Relaxed structures: RuCoAl2

Films of RuCoAl2 with (001) faces were cut to different thicknesses. Each has the bulk's composition, and bare surfaces. The in-plane lattice was held at the bulk's, and all atoms relaxed.

The (001) surface of RuCoAl2 (P21), 4.7 Å film, relaxed in LDA (GPAW):
8
Lattice="4.6229 0 0 0 4.6502 0 0 0 16.3759" pbc="T T F"
Al 0.733 1.868 6.678
Al 3.886 4.17 6.773
Ru 3.023 1.881 7.357
Co 1.604 4.294 7.352
Co 3.915 0.429 9.024
Ru 0.712 2.842 9.019
Al 1.575 0.553 9.603
Al 3.044 2.855 9.698
